Relaxed structures: AgOF

In AgOF, every Ag atom was replaced by Cu or Au. Each began in the structure of AgOF, and the atoms and the lattice relaxed within its symmetry.

AgOF (C2/m), relaxed in r2SCAN:
{"group": "C2/m", "cell": {"a": 4.808, "b": 4.802, "c": 7.602, "beta": 101.31}, "sites": [["Ag", "4i", 0.1972, 0, 0.3205], ["F", "4i", 0.2113, 0.5, 0.3731], ["O", "4i", 0.1313, 0, 0.0368]]}

AgOF (C2/m), relaxed in PBEsol:
{"group": "C2/m", "cell": {"a": 4.845, "b": 4.777, "c": 7.541, "beta": 101.57}, "sites": [["Ag", "4i", 0.1965, 0, 0.3211], ["F", "4i", 0.211, 0.5, 0.3748], ["O", "4i", 0.1304, 0, 0.0384]]}

CuOF (C2/m), spin-polarized, unstable to distortion according to a learned potential, relaxed in r2SCAN (doubtful):
{"group": "C2/m", "cell": {"a": 4.263, "b": 4.98, "c": 6.933, "beta": 103.21}, "sites": [["Cu", "4i", 0.1845, 0, 0.3238], ["F", "4i", 0.2103, 0.5, 0.3818], ["O", "4i", 0.1467, 0, 0.0551]]}

CuOF (C2/m), spin-polarized, unstable to distortion according to a learned potential, relaxed in PBEsol:
{"group": "C2/m", "cell": {"a": 4.305, "b": 5.003, "c": 6.883, "beta": 103.62}, "sites": [["Cu", "4i", 0.1835, 0, 0.3252], ["F", "4i", 0.2097, 0.5, 0.3818], ["O", "4i", 0.1444, 0, 0.0576]]}

AuOF (C2/m), unstable to distortion according to a learned potential, relaxed in r2SCAN (doubtful):
{"group": "C2/m", "cell": {"a": 4.959, "b": 5.025, "c": 7.54, "beta": 101.48}, "sites": [["Au", "4i", 0.194, 0, 0.3013], ["F", "4i", 0.2275, 0.5, 0.4228], ["O", "4i", 0.1341, 0, 0.0359]]}

AuOF (C2/m), unstable to distortion according to a learned potential, relaxed in PBEsol:
{"group": "C2/m", "cell": {"a": 5.003, "b": 4.987, "c": 7.571, "beta": 102.34}, "sites": [["Au", "4i", 0.1907, 0, 0.3022], ["F", "4i", 0.2271, 0.5, 0.4249], ["O", "4i", 0.1326, 0, 0.0395]]}

CuOF (C2/m), held on the lattice of AgOF, spin-polarized, relaxed in r2SCAN:
{"group": "C2/m", "cell": {"a": 4.808, "b": 4.803, "c": 7.599, "beta": 101.3}, "sites": [["Cu", "4i", 0.1182, 0, 0.3197], ["F", "4i", 0.2374, 0.5, 0.4051], ["O", "4i", 0.1062, 0, 0.068]]}

CuOF (C2/m), held on the lattice of AgOF, spin-polarized, relaxed in PBEsol:
{"group": "C2/m", "cell": {"a": 4.845, "b": 4.776, "c": 7.541, "beta": 101.58}, "sites": [["Cu", "4i", 0.1129, 0, 0.3181], ["F", "4i", 0.2404, 0.5, 0.4082], ["O", "4i", 0.105, 0, 0.0696]]}
